Relaxed structures: TiCoSb

Biaxial strain was applied to TiCoSb in the (001) plane. Positive strain is tensile. Indices refer to the conventional cell of the ordered crystal (F-43m). The atoms and the rest of the lattice relaxed, so that the only stress is the imposed one.

TiCoSb (F-43m), +0.8% biaxial strain in the (001) plane, relaxed in PBEsol (VASP):
{"group": "I-4m2", "cell": {"a": 4.146, "c": 5.788}, "sites": [["Co", "2d", 0, 0.5, 0.75], ["Sb", "2b", 0, 0, 0.5], ["Ti", "2a", 0, 0, 0]]}

TiCoSb (F-43m), +0.8% biaxial strain in the (001) plane, relaxed in LDA (Quantum ESPRESSO):
{"group": "I-4m2", "cell": {"a": 4.109, "c": 5.736}, "sites": [["Co", "2d", 0, 0.5, 0.75], ["Sb", "2b", 0, 0, 0.5], ["Ti", "2a", 0, 0, 0]]}

TiCoSb (F-43m), +0.8% biaxial strain in the (001) plane, relaxed in r2SCAN (VASP):
{"group": "I-4m2", "cell": {"a": 4.174, "c": 5.828}, "sites": [["Co", "2d", 0, 0.5, 0.75], ["Sb", "2b", 0, 0, 0.5], ["Ti", "2a", 0, 0, 0]]}

TiCoSb (F-43m), +1.6% biaxial strain in the (001) plane, relaxed in PBEsol (VASP):
{"group": "I-4m2", "cell": {"a": 4.179, "c": 5.76}, "sites": [["Co", "2c", 0, 0.5, 0.25], ["Sb", "2b", 0, 0, 0.5], ["Ti", "2a", 0, 0, 0]]}

TiCoSb (F-43m), +1.6% biaxial strain in the (001) plane, relaxed in LDA (Quantum ESPRESSO):
{"group": "I-4m2", "cell": {"a": 4.141, "c": 5.707}, "sites": [["Co", "2c", 0, 0.5, 0.25], ["Sb", "2b", 0, 0, 0.5], ["Ti", "2a", 0, 0, 0]]}

TiCoSb (F-43m), +1.6% biaxial strain in the (001) plane, relaxed in r2SCAN (VASP):
{"group": "I-4m2", "cell": {"a": 4.207, "c": 5.802}, "sites": [["Co", "2c", 0, 0.5, 0.25], ["Sb", "2b", 0, 0, 0.5], ["Ti", "2a", 0, 0, 0]]}

TiCoSb (F-43m), +2.4% biaxial strain in the (001) plane, relaxed in LDA (Quantum ESPRESSO):
{"group": "I-4m2", "cell": {"a": 4.174, "c": 5.68}, "sites": [["Co", "2d", 0, 0.5, 0.75], ["Sb", "2b", 0, 0, 0.5], ["Ti", "2a", 0, 0, 0]]}

TiCoSb (F-43m), +2.4% biaxial strain in the (001) plane, relaxed in r2SCAN (VASP):
{"group": "I-4m2", "cell": {"a": 4.24, "c": 5.777}, "sites": [["Co", "2d", 0, 0.5, 0.75], ["Sb", "2b", 0, 0, 0.5], ["Ti", "2a", 0, 0, 0]]}

TiCoSb (F-43m), +2.4% biaxial strain in the (001) plane, other dimensions held, relaxed in LDA (Quantum ESPRESSO):
{"group": "I-4m2", "cell": {"a": 4.174, "c": 5.764}, "sites": [["Co", "2d", 0, 0.5, 0.75], ["Sb", "2b", 0, 0, 0.5], ["Ti", "2a", 0, 0, 0]]}

TiCoSb (F-43m), +2.4% biaxial strain in the (001) plane, other dimensions held, relaxed in r2SCAN (VASP):
{"group": "I-4m2", "cell": {"a": 4.24, "c": 5.856}, "sites": [["Co", "2d", 0, 0.5, 0.75], ["Sb", "2b", 0, 0, 0.5], ["Ti", "2a", 0, 0, 0]]}
